Relaxed structures: Sn2Si2S4TeSe3

In a sheet of Sn2Si2S4TeSe3, every Sn atom was replaced by Ti or Pb. Each began in the structure of Sn2Si2S4TeSe3, and the atoms and the in-plane lattice relaxed within its symmetry.

A sheet of Ti2Si2S4TeSe3, relaxed in PBE (VASP):
12
Lattice="3.3872 6.2259 0 -6.7743 0 0 0 0 16.208" pbc="T T F"
S -5.081 2.24 6.515
S -1.694 2.214 6.544
S -3.392 5.095 6.68
S 0.005 5.095 6.68
Ti -3.409 1.062 7.722
Ti 0.022 1.062 7.722
Si 1.694 4.125 7.975
Si -1.694 4.163 8.001
Se -3.393 3.054 9.402
Se 0.005 3.054 9.402
Se -1.694 6.184 9.433
Te -1.694 0.008 9.689

A sheet of Pb2Si2S4TeSe3, unstable to distortion according to a learned potential, relaxed in PBE (VASP):
12
Lattice="3.5539 7.4847 0 -7.1078 0 0 0 0 16.3156" pbc="T T F"
S -5.331 2.912 6.36
S -3.758 6.221 6.431
S 0.204 6.221 6.431
S -1.777 3.698 7.128
Si -1.777 5.781 7.335
Si 1.777 4.74 7.557
Pb -3.507 1.447 7.906
Pb -0.047 1.447 7.906
Se -1.777 7.11 9.263
Se -3.631 4.112 9.39
Se 0.077 4.112 9.39
Te 1.777 4.592 11.266

A sheet of Ti2Si2S4TeSe3, held on the lattice of Sn2Si2S4TeSe3, relaxed in PBE (VASP) (doubtful: a control may not isolate what it is meant to, or may not be quite as described):
12
Lattice="3.5262 6.4607 0 -7.0524 0 0 0 0 16.0034" pbc="T T F"
S -1.763 1.694 6.301
S -5.289 2.376 6.623
S -3.41 5.284 6.76
S -0.116 5.284 6.76
Ti -3.515 1.098 7.669
Ti -0.011 1.098 7.669
Si 1.763 4.275 8.049
Si -1.763 4.642 8.215
Se -3.457 3.197 9.32
Se -0.069 3.197 9.32
Se -5.289 0.125 9.509
Te -1.763 0.033 9.626
